Crystal record: Bi4Al3GaO12 (P-1)

Bi4Al3GaO12 was derived from YGaO3 (Pnma) by replacing 75% of the Ga by Al in an ordered pattern, then replacing Y by Bi.

HSE06: hybrid DFT (our DFT code), gave the structure
r2SCAN: meta-GGA DFT (our DFT code), relaxed for itself
SevenNet-0: machine-learned potential, relaxed for itself

Computing times, on virtual CPUs of a shared AMD EPYC server
Method | k-points | One run
HSE06 (our DFT code) | 3×2×3 | 87 s on 1 CPU
r2SCAN (our DFT code) | 4×3×4 | 64 s on 1 CPU
r2SCAN+rVV10 (our DFT code) | 4×3×4 | 37 s on 1 CPU
OFR2 (VASP) | 4×3×4 | not given
B3LYP (our DFT code) | 3×2×3 | 90 s on 1 CPU
HSE06+BSE (VASP) | 4×3×4 | not given
SevenNet-0 | n/a | under 1 s on 1 CPU
One run is the wall time to compute the 20-atom cell from scratch, at fixed geometry with those k-points, plus any analysis of its bands, orbitals and charges, which differs between methods. Semilocal runs correct the energies, forces and stresses of HSE06 (our DFT code) and B3LYP (our DFT code) for a coarse k-mesh, and a single run's time leaves them out. The time of a method with +BSE in its name includes its semilocal bands and screening, but not the run whose gap it borrows.

Spin-orbit coupling is left out of the properties listed below, though the crystal holds Bi. The HSE06 k-mesh is coarse, which can put its gap about 0.05 eV off.

Triclinic, P-1 (No. 2), with a = 5.334 Å, b = 5.429 Å, c = 7.580 Å, α = 90.0°, β = 90.0°, γ = 90.0°
O 2i (0.569, 0.519, 0.249), 2i (0.929, 0.018, 0.244), 2i (0.296, 0.215, 0.465), 2i (0.215, 0.706, 0.463), 2i (0.216, 0.715, 0.036), 2i (0.284, 0.217, 0.035)
Al 1a (0, 0, 0), 1e (1/2, 1/2, 0), 1h (1/2, 1/2, 1/2)
Ga 1b (0, 0, 1/2)
Bi 2i (0.504, 0.048, 0.751), 2i (0.008, 0.457, 0.247)

At 0 K, HSE06 finds it unstable, with imaginary vibration at the zone centre (down to 66i cm⁻¹), though PBEsol in our DFT code finds no imaginary vibration at the zone centre.

Property | Method and value
Band gap (eV) | HSE06 gives 3.66, r2SCAN gives 3.00
Formation energy (eV/atom) | HSE06 gives −1.901, r2SCAN gives −2.086, SevenNet-0 gives −1.957
Volume per atom (Å³) | HSE06 gives 10.97, r2SCAN gives 11.04, SevenNet-0 gives 11.34
Bulk modulus (GPa) | SevenNet-0 gives 158
Harmonic-mean electron mass (m_e) | r2SCAN gives 0.485

In HSE06 the gap is indirect. Local-orbital LDA in the program CP2K disagrees on the harmonic-mean electron mass, giving 0.727 m_e. Excitons were added by the Bethe-Salpeter equation (HSE06+BSE, in VASP), on r2SCAN bands moved rigidly to the gap of HSE06. The equation's k-mesh and limited bands can put its refractive index 5% off, or 10% near the absorption edge. HSE06's gap is often 1 to 3 eV too narrow in a wide-gap crystal, and about 1 eV in a thin film, which puts the excitons too low by as much, and an index up to 15% too high. In HSE06+BSE, the mean refractive index at 589 nm is 2.66.